Relaxed structures: In2GaAs3

In In2GaAs3, every In atom was replaced by Al or Sb. Each began in the structure of In2GaAs3, and the atoms and the lattice relaxed within its symmetry.

Al2GaAs3 (Imm2), relaxed in LDA (VASP):
{"group": "Imm2", "cell": {"a": 3.985, "b": 11.955, "c": 5.633}, "sites": [["Al", "4d", 0, 0.1665, 0.7499], ["As", "2a", 0, 0, 0.0012], ["As", "4d", 0, 0.3338, 0.9995], ["Ga", "2b", 0, 0.5, 0.7501]]}

Sb2GaAs3 (Imm2), held on the lattice of In2GaAs3, relaxed in r2SCAN (VASP):
{"group": "Imm2", "cell": {"a": 4.21, "b": 12.639, "c": 5.972}, "sites": [["As", "2a", 0, 0, 0.0969], ["As", "4d", 0, 0.3207, 0.961], ["Ga", "2b", 0, 0.5, 0.7955], ["Sb", "4d", 0, 0.1248, 0.7177]]}

Sb2GaAs3 (Imm2), held on the lattice of In2GaAs3, relaxed in PBE (GPAW):
{"group": "Imm2", "cell": {"a": 4.267, "b": 12.802, "c": 6.043}, "sites": [["As", "2a", 0, 0, 0.0928], ["As", "4d", 0, 0.3199, 0.9631], ["Ga", "2b", 0, 0.5, 0.7982], ["Sb", "4d", 0, 0.1249, 0.7164]]}
